CuNiP (P4/nmm)

This crystal was modelled from RhNiP (P4/nmm) by replacing Rh by Cu.

Method
Structure relaxed by r2SCAN in our DFT code. Relaxed separately: PBEsol (our DFT code).

Computing times, on virtual CPUs of a shared AMD EPYC server
Method | k-points | One run
r2SCAN (our DFT code) | 11×11×7 | 39 s on 1 CPU
PBEsol (our DFT code) | 11×11×7 | 29 s on 1 CPU
revTPSS (VASP) | 11×11×7 | not given
HSE06 (our DFT code) | 9×9×6 | 54 s on 4 CPUs
HISS (our DFT code) | 9×9×6 | 52 s on 4 CPUs
PBEsol+DMFT (w2dynamics) | 14×14×8 | not given
One run is the wall time to compute the 6-atom cell from scratch, at fixed geometry with those k-points, plus any analysis of its bands, orbitals and charges, which differs between methods. DMFT's k-points and times are for primitive cells, which can have fewer atoms, and one run covers its bands and all the iterations of its loop.

The properties listed below are for a state with no moment on Ni. The formation energy's elemental references include orthorhombic P. The plasma energy is the unscreened one, from the bands' slopes on the Fermi surface, which was sampled on a fine grid of its own, and not on the k-mesh. It is not the plasmon's energy, which is shifted by transitions between bands. Among metals that have been measured, Drude fits to optical data mostly come within 10% of such values for simple and noble metals. They are up to about 40% lower for transition metals and their compounds, and lower still for strongly correlated ones. The mean over directions is a root mean square. The product ρλ of resistivity and mean free path follows from the Fermi surface alone, which was sampled on a fine grid of its own, and not on the k-mesh. It assumes one mean free path λ for all electrons, and gives neither ρ nor λ by itself. The smaller it is, the less resistivity a thin film's or wire's surfaces add. As a guide to real films it is rough: among metals that have been measured, fits to resistivity against thickness match it for some, and are larger for most, at times tenfold. The mean over directions is a harmonic one.

Structure
The crystal is tetragonal (P4/nmm). Its primitive cell in extended XYZ format, in Å:
6
Lattice="3.6106 0 0 0 3.6106 0 0 0 5.5321" pbc="T T T"
P 1.805 0 4.137
P 0 1.805 1.395
Ni 0 0 0
Ni 1.805 1.805 0
Cu 1.805 0 1.875
Cu 0 1.805 3.657

Properties
Property | Method and value
Formation energy (eV/atom) | r2SCAN gives −0.268, PBEsol gives −0.310
Volume per atom (Å³) | r2SCAN gives 12.02, PBEsol gives 11.80
Drude plasma energy (mean over directions), in eV | r2SCAN gives 5.79, PBEsol gives 5.69
Resistivity times mean free path, ρλ (mean over directions), in 10⁻¹⁶ Ω m² | r2SCAN gives 7.72, PBEsol gives 7.64

It has no band gap in r2SCAN. It has none in HSE06 or HISS either. Dynamical mean-field theory (PBEsol+DMFT in w2dynamics; U = 8.5 eV and J = 0.93 eV on Ni d; a static U of 2 eV on P p) describes the paramagnet at 600 K. Such results depend on U and J, and some true Mott insulators stay metals. The paramagnet is a Fermi liquid. It has a mass enhancement of 1.2 and no large unscreened d moment.

Stability
At 0 K, PBEsol finds an imaginary vibration in a supercell of 192 atoms, which may only come from too few k-points, though PBEsol in the program VASP finds no imaginary vibration at the zone centre.